Crystal record: TlRbLa2O4 (P-6m2)

This crystal was modelled from CsRbLa2O4 (P-6m2) by replacing Cs by Tl.

VASP relaxed the cell in PBEsol, with PBE PAW potentials (O, Rb_sv, La, Tl_d), a 520 eV cutoff, Gaussian smearing of 0.02 eV, at least 30 steps in each loop of a response to a field. That geometry also served for G0W0@r2SCAN (VASP). A copy was also relaxed with the machine-learned potential MACE-MPA-0.

Computing times, on virtual CPUs of a shared Intel Xeon server
Method | k-points | One run
PBEsol (VASP) | 8×8×2 | 2.3 min on 1 CPU
r2SCAN (VASP) | 8×8×2 | 8.6 min on 1 CPU
OFR2 (VASP) | 8×8×2 | 2.5 min on 1 CPU
DSH (VASP) | 4×4×1 | 7 min on 1 CPU
HSE06 (VASP) | 4×4×1 | 6.8 min on 1 CPU
G0W0@r2SCAN (VASP) | 6×6×2 | 16 min on 16 CPUs
evGW@r2SCAN (VASP) | 3×3×1 | 4.7 min on 6 CPUs
G0W0+BSE (VASP) | 8×8×2 | 12 min on 16 CPUs
MACE-MPA-0 | n/a | under 1 s on 1 CPU
One run is the wall time to compute the 8-atom cell from scratch, at fixed geometry with those k-points, plus any analysis of its bands, orbitals and charges, which differs between methods. One run of DSH (VASP) leaves out the run for its permittivity. The time of a method with +BSE in its name includes its semilocal bands and screening, but not the run whose gap it borrows.

The G0W0@r2SCAN gap is rough, as its basis and k-mesh aren't fully converged. Spin-orbit coupling is left out of the properties listed below, though the crystal holds Tl.

{"space_group": "P-6m2 (No. 187)", "abc_angstrom": [3.705, 3.705, 12.762], "angles": [90, 90, 120], "sites": [["O", "2i", 0.6667, 0.3333, 0.3388], ["O", "2g", 0, 0, 0.157], ["Rb", "1b", 0, 0, 0.5], ["Tl", "1e", 0.6667, 0.3333, 0], ["La", "2h", 0.3333, 0.6667, 0.246]]}

Band gap (eV): PBEsol gives 2.16, G0W0@r2SCAN gives 3.08
Formation energy (eV/atom): PBEsol gives −2.505, MACE-MPA-0 gives −2.583
Volume per atom (Å³): PBEsol gives 18.96, MACE-MPA-0 gives 19.92
Bulk modulus (GPa): PBEsol gives 75, MACE-MPA-0 gives 65

In PBEsol the gap is nearly direct; the valence edge is mainly O p. evGW@r2SCAN tends to overestimate gaps. The self-consistent evGW@r2SCAN in the program VASP gives a band gap of 3.61 eV. LDA in the program GPAW has no result, as it didn't converge within the allowed steps.

At 0 K, PBEsol finds no imaginary vibration at the zone centre, though MACE-MPA-0 finds a vibration that is very soft or unstable.